Computed properties of Pd8CuGe2 (Immm)

The starting structure is a calculated one from the Alexandria database (agm005939822).

r2SCAN: meta-GGA DFT (our DFT code), gave the structure
HSE06: hybrid DFT (our DFT code), at the r2SCAN geometry
PBEsol: plane-wave DFT (our DFT code), relaxed for itself
PET-OMat-S: machine-learned potential, relaxed for itself

Computing times, on virtual CPUs of a shared AMD EPYC server
Method | k-points | One run
r2SCAN (our DFT code) | 9×9×9 | 1.7 min on 2 CPUs
r2SCAN (VASP) | 9×9×9 | not given
PBEsol (our DFT code) | 9×9×9 | 1.9 min on 1 CPU
r2SCAN (our DFT code, second run) | 9×9×9 | 76 s on 2 CPUs
HSE06 (our DFT code) | 9×9×9 | 1.9 min on 16 CPUs
PET-OMat-S | n/a | under 1 s on 1 CPU
One run is the wall time to compute the 11-atom cell from scratch, at fixed geometry with those k-points, plus any analysis of its bands, orbitals and charges, which differs between methods.

HSE06 tends to make a metal's bands too wide and its moments too large, so a GGA is often nearer to measurement. The density of states is a broadened average over interpolated bands, and can be 20% or more from the value at the Fermi level itself.

The crystal is orthorhombic (Immm). Its primitive cell in POSCAR format:
Pd8CuGe2
1.0
-4.0366 0 0
0 6.9825 0
2.0183 -3.4913 -5.7828
Cu Ge Pd
1 2 8
Direct
0.5 0 0
0.1899 0.6899 0.3797
0.8101 0.3101 0.6203
0 0.3064 0
0 0.6936 0
0.8575 0.8575 0.715
0.1425 0.1425 0.285
0.6614 0.8853 0.3229
0.3386 0.1147 0.6771
0.6614 0.4376 0.3229
0.3386 0.5624 0.6771

Formation energy (eV/atom): r2SCAN gives −0.328, PBEsol gives −0.345, PET-OMat-S gives −0.337
Volume per atom (Å³): r2SCAN gives 14.82, PBEsol gives 14.51, PET-OMat-S gives 15.21
Bulk modulus (GPa): PBEsol gives 182, PET-OMat-S gives 150
Density of states within 0.4 eV of E_F (states/eV per atom): r2SCAN gives 0.47, HSE06 gives 0.30, PBEsol gives 0.54
Shear modulus (GPa): PBEsol gives 51, PET-OMat-S gives 44
Debye temperature from elasticity (K): PBEsol gives 296, PET-OMat-S gives 277
Highest phonon at Γ (cm⁻¹): PBEsol gives 220, PET-OMat-S gives 207

It has no band gap in r2SCAN. It has none in HSE06 either.

At 0 K, PBEsol finds no imaginary vibration at the zone centre.